Ge2BiSbS6 (Cm)

Ge2BiSbS6 was modelled from GeBiTe3 (C2/m) by replacing 50% of the Bi by Sb in an ordered pattern, then replacing Te by S.

The geometry is from PBEsol (GPAW, 550 eV cutoff) under symmetry constraints. Single-point runs followed with the hybrid HSE06 (VASP). Values from the machine-learned potential PET-MAD-S 1.6 follow a separate relaxation.

Computing times, on virtual CPUs of a shared Intel Xeon server
Method | k-points | One run
PBEsol (GPAW) | 9×6×9 | 5.7 min on 8 CPUs
HSE06 (VASP) | 5×3×5 | not given
PET-MAD-S 1.6 | n/a | under 1 s on 1 CPU
One run is the wall time to compute the 10-atom cell from scratch, at fixed geometry with those k-points, plus any analysis of its bands, orbitals and charges, which differs between methods.

The cell's proportions changed by 38% as it relaxed. Spin-orbit coupling is left out of the properties listed below, though the crystal holds Bi and Sb. The formation energy's elemental references include the S8 molecule.

data_Ge2BiSbS6
_symmetry_space_group_name_H-M 'Cm'
_symmetry_Int_Tables_number 8
_cell_length_a 20.957
_cell_length_b 3.85
_cell_length_c 5.399
_cell_angle_alpha 90
_cell_angle_beta 101.4
_cell_angle_gamma 90
loop_
_atom_site_label
_atom_site_fract_x
_atom_site_fract_y
_atom_site_fract_z
Ge1 0.7126 0 0.6538
Ge2 0.2871 0 0.3358
S1 0.8648 0 0.457
S2 0.1361 0 0.5386
S3 0.6879 0 0.0737
S4 0.3177 0 0.9235
S5 0.502 0 0.6949
S6 0.4942 0 0.3047
Sb1 0.9068 0 0.0604
Bi1 0.0908 0 0.9577

Method | Band gap (eV) | Formation energy (eV/atom) | Volume per atom (Å³) | Bulk modulus (GPa)
PBEsol | 0.43 | −0.276 | 21.35 | n/a
HSE06 | 1.09 | n/a | n/a | n/a
PET-MAD-S 1.6 | n/a | −0.260 | 23.37 | 24

In PBEsol the gap is indirect; the valence edge is mainly S p; the conduction edge is mainly S p and S s. r2SCAN in the program VASP has no result, as its relaxation didn't settle in 14 steps.

At 0 K, PET-MAD-S 1.6 finds no imaginary vibration in a supercell of 80 atoms.